Relaxed structures: ZrTaSi4

A uniaxial stress strained ZrTaSi4 along [001]. Positive strain is tensile. Indices refer to the conventional cell of the ordered crystal (F222). The atoms and the rest of the lattice relaxed, so that the only stress is the imposed one.

ZrTaSi4 (F222), +1% uniaxial strain along [001], relaxed in PBEsol (GPAW):
{"group": "F222", "cell": {"a": 4.913, "b": 8.42, "c": 8.858}, "sites": [["Si", "8f", 0, 0.1564, 0], ["Si", "8i", 0.25, 0.096, 0.25], ["Ta", "4b", 0, 0, 0.5], ["Zr", "4d", 0.25, 0.25, 0.75]]}

ZrTaSi4 (F222), +2% uniaxial strain along [001], relaxed in PBEsol (GPAW):
{"group": "F222", "cell": {"a": 4.902, "b": 8.406, "c": 8.946}, "sites": [["Si", "8f", 0, 0.1566, 0], ["Si", "8i", 0.25, 0.0959, 0.25], ["Ta", "4b", 0, 0, 0.5], ["Zr", "4d", 0.25, 0.25, 0.75]]}

ZrTaSi4 (F222), +3% uniaxial strain along [001], relaxed in PBEsol (GPAW):
{"group": "F222", "cell": {"a": 4.892, "b": 8.392, "c": 9.034}, "sites": [["Si", "8f", 0, 0.1568, 0], ["Si", "8i", 0.25, 0.0959, 0.25], ["Ta", "4b", 0, 0, 0.5], ["Zr", "4d", 0.25, 0.25, 0.75]]}

ZrTaSi4 (F222), +3% uniaxial strain along [001], other dimensions held, relaxed in PBEsol (GPAW):
{"group": "F222", "cell": {"a": 4.925, "b": 8.433, "c": 9.034}, "sites": [["Si", "8f", 0, 0.1566, 0], ["Si", "8i", 0.25, 0.0962, 0.25], ["Ta", "4b", 0, 0, 0.5], ["Zr", "4d", 0.25, 0.25, 0.75]]}
